Orthorhombic TaVP2 from first principles

TaVP2 was modelled from TaNbN2 (Pmm2; itself made from NbN by substitution) by replacing N by P, then replacing Nb by V.

We optimised the atoms and lattice with plane-wave PBEsol in Quantum ESPRESSO, keeping the symmetry. For comparison we relaxed it with the machine-learned potential PET-MAD-S 1.6 and PBE (VASP).

Computing times, on virtual CPUs of a shared server
Method | k-points | One run
PBEsol (Quantum ESPRESSO) | 11×11×6 | 2.2 min on 4 CPUs
PBE (VASP) | 11×11×6 | not given
PET-MAD-S 1.6 | n/a | under 1 s on 1 CPU
One run is the wall time to compute the 4-atom cell from scratch, at fixed geometry with those k-points, plus any analysis of its bands, orbitals and charges, which differs between methods.

The density of states is a broadened average over interpolated bands, and can be 20% or more from the value at the Fermi level itself. In a related crystal, the mean Fermi velocity still moved on a denser k-mesh. The formation energy's elemental references include orthorhombic P. The Fermi velocity is from interpolated bands, which at times puts it 10 to 20% too low.

The crystal is orthorhombic (Pmm2). Its primitive cell in fractional coordinates:
a, b, c = 3.231, 3.191, 5.528 Å; α, β, γ = 90°, 90°, 90°
P 0 0.5 0.8493
P 0 0 0.3186
V 0.5 0.5 0.1679
Ta 0.5 0 0.6642

Property | Method and value
Formation energy (eV/atom) | PBEsol gives −0.937, PET-MAD-S 1.6 gives −0.931, PBE gives −0.852
Volume per atom (Å³) | PBEsol gives 14.25, PET-MAD-S 1.6 gives 14.53, PBE gives 14.72
Bulk modulus (GPa) | PET-MAD-S 1.6 gives 173
Density of states at E_F (states/eV per atom) | PBEsol gives 0.24, PBE gives 0.26
Mean Fermi velocity (10⁵ m/s) | PBEsol gives 2.8, PBE gives 2.7

It has no band gap in PBEsol, and the states at the Fermi level are mainly V d and Ta d.

At 0 K, PET-MAD-S 1.6 finds no imaginary vibration in a supercell of 16 atoms.